Computed properties of Mn2Cd2AsPI2 (P3m1)

This crystal was modelled from MnZnPI (P3m1; itself made from MnTe by substitution) by replacing Zn by Ni, then replacing Ni by Cd, then making a 1 + 1 superlattice of P and As (0001) planes (on the ordered crystal's own axes).

How was it computed?
GPAW relaxed the cell in PBE, with GPAW's PBE PAW data sets, plane waves to 550 eV, Gaussian smearing of 0.1 eV. That geometry also served for r2SCAN+rVV10 (VASP) and LDA (VASP). A copy was also relaxed with the machine-learned potential MACE-MPA-0.

Computing times, on virtual CPUs of a shared server
Method | k-points | One run
PBE (GPAW) | 12×12×3 | 3 min on 8 CPUs
LDA (VASP) | 12×12×3 | not given
r2SCAN+rVV10 (VASP) | 12×12×3 | not given
MACE-MPA-0 | n/a | under 1 s on 1 CPU
One run is the wall time to compute the 8-atom cell from scratch, at fixed geometry with those k-points, plus any analysis of its bands, orbitals and charges, which differs between methods.

The density of states is a broadened average over interpolated bands, and can be 20% or more from the value at the Fermi level itself. The formation energy's elemental references include the I2 molecule, antiferromagnetic fcc Mn and orthorhombic P. The spins were started parallel, and another order may lie lower.

Where are the atoms?
Trigonal, P3m1 (No. 156), with a = 3.967 Å, c = 14.475 Å
As 1c (2/3, 1/3, 0.3883)
P 1c (2/3, 1/3, 0.9026)
Mn 1a (0, 0, 0.4712), 1a (0, 0, 0.9588)
Cd 1a (0, 0, 0.2695), 1a (0, 0, 0.7738)
I 1b (1/3, 2/3, 0.1227), 1b (1/3, 2/3, 0.6132)

What does the calculation predict?
Property | PBE | MACE-MPA-0 | r2SCAN+rVV10 | LDA
Formation energy (eV/atom) | −0.058 | −0.115 | n/a | n/a
Spin moment per atom (μB) | 1.06 | n/a | 1.12 | 1.01
Volume per atom (Å³) | 24.65 | 25.02 | n/a | n/a
Density of states within 0.4 eV of E_F (states/eV per atom) | 0.43 | n/a | 0.28 | 0.53

It has no band gap in PBE.

What is known of its stability?
At 0 K, MACE-MPA-0 finds a vibration that is very soft or unstable.